Monoclinic Pd2AlGe from first principles

This crystal was built from PdSn (Pnma) by making a 2 + 2 superlattice of Sn and Al (010) planes, then replacing Sn by Ge.

Our DFT code relaxed the cell in r2SCAN, with our DFT code's soft PAW datasets, plane waves to 500 eV, Gaussian smearing of 0.1 eV. That geometry also served for the hybrid HISS+SOC (our DFT code). A copy was also relaxed with the hybrid HSE06 (our DFT code) and PBEsol (our DFT code).

Computing times, on virtual CPUs of a shared AMD EPYC server
Method | k-points | One run
r2SCAN (our DFT code) | 6×5×5 | 2.4 min on 1 CPU
r2SCAN (VASP) | 6×5×5 | not given
PBEsol (our DFT code) | 6×5×5 | 92 s on 1 CPU
r2SCAN+SOC (our DFT code) | 6×5×5 | 92 s on 6 CPUs
HISS+SOC (our DFT code) | 6×5×5 | 8 min on 16 CPUs
HSE06 (our DFT code) | 6×5×5 | 97 s on 8 CPUs
One run is the wall time to compute the 16-atom cell from scratch, at fixed geometry with those k-points, plus any analysis of its bands, orbitals and charges, which differs between methods.

HSE06 tends to make a metal's bands too wide and its moments too large, so a GGA is often nearer to measurement. HISS+SOC tends to make a metal's bands too wide and its moments too large, so a GGA is often nearer to measurement. HISS is a doubly range-separated hybrid on PBE, with exact exchange only at middle range. The density of states is a broadened average over interpolated bands, and can be 20% or more from the value at the Fermi level itself.

data_Pd2AlGe
_symmetry_space_group_name_H-M 'P21/c'
_symmetry_Int_Tables_number 14
_cell_length_a 6.729
_cell_length_b 6.455
_cell_length_c 5.785
_cell_angle_alpha 90
_cell_angle_beta 90.18
_cell_angle_gamma 90
loop_
_atom_site_label
_atom_site_fract_x
_atom_site_fract_y
_atom_site_fract_z
Pd1 0.3749 0.1918 0.0048
Pd2 0.8801 0.1919 0.0048
Al1 0.6242 0.0726 0.3142
Ge1 0.1334 0.0614 0.3191

At 0 K, PBEsol finds no imaginary vibration at the zone centre.

Property | Method and value
Formation energy (eV/atom) | r2SCAN gives −0.607, HSE06 gives −0.763, PBEsol gives −0.651
Volume per atom (Å³) | r2SCAN gives 15.70, HSE06 gives 15.60, PBEsol gives 15.46
Bulk modulus (GPa) | PBEsol gives 141
Density of states within 0.4 eV of E_F (states/eV per atom) | r2SCAN gives 0.25, HSE06 gives 0.21, PBEsol gives 0.27, HISS+SOC gives 0.20
Shear modulus (GPa) | PBEsol gives 51
Debye temperature from elasticity (K) | PBEsol gives 332
Highest phonon at Γ (cm⁻¹) | PBEsol gives 340

It has no band gap in r2SCAN. It has none in HISS+SOC or HSE06 either.